Relaxed structures: RbBaSb

In RbBaSb, every Sb atom was replaced by As or Bi. Each began in the structure of RbBaSb, and the atoms and the lattice relaxed within its symmetry.

RbBaSb (P4/nmm), relaxed in PBEsol (VASP):
{"group": "P4/nmm", "origin": 2, "cell": {"a": 5.926, "c": 8.429}, "sites": [["Ba", "2b", 0.25, 0.75, 0.5], ["Rb", "2a", 0.25, 0.75, 0], ["Sb", "2c", 0.25, 0.25, 0.7165]]}

RbBaAs (P4/nmm), relaxed in PBEsol (VASP):
{"group": "P4/nmm", "origin": 2, "cell": {"a": 5.626, "c": 8.008}, "sites": [["As", "2c", 0.25, 0.25, 0.7118], ["Ba", "2b", 0.25, 0.75, 0.5], ["Rb", "2a", 0.25, 0.75, 0]]}

RbBaBi (P4/nmm), relaxed in PBEsol (VASP):
{"group": "P4/nmm", "origin": 2, "cell": {"a": 6.017, "c": 8.553}, "sites": [["Ba", "2b", 0.25, 0.75, 0.5], ["Bi", "2c", 0.25, 0.25, 0.7176], ["Rb", "2a", 0.25, 0.75, 0]]}

RbBaAs (P4/nmm), held on the lattice of RbBaSb, relaxed in r2SCAN (VASP):
{"group": "P4/nmm", "origin": 2, "cell": {"a": 6.012, "c": 8.552}, "sites": [["As", "2c", 0.25, 0.25, 0.6948], ["Ba", "2b", 0.25, 0.75, 0.5], ["Rb", "2a", 0.25, 0.75, 0]]}

RbBaAs (P4/nmm), held on the lattice of RbBaSb, relaxed in PBEsol (VASP):
{"group": "P4/nmm", "origin": 2, "cell": {"a": 5.926, "c": 8.429}, "sites": [["As", "2c", 0.25, 0.25, 0.6951], ["Ba", "2b", 0.25, 0.75, 0.5], ["Rb", "2a", 0.25, 0.75, 0]]}
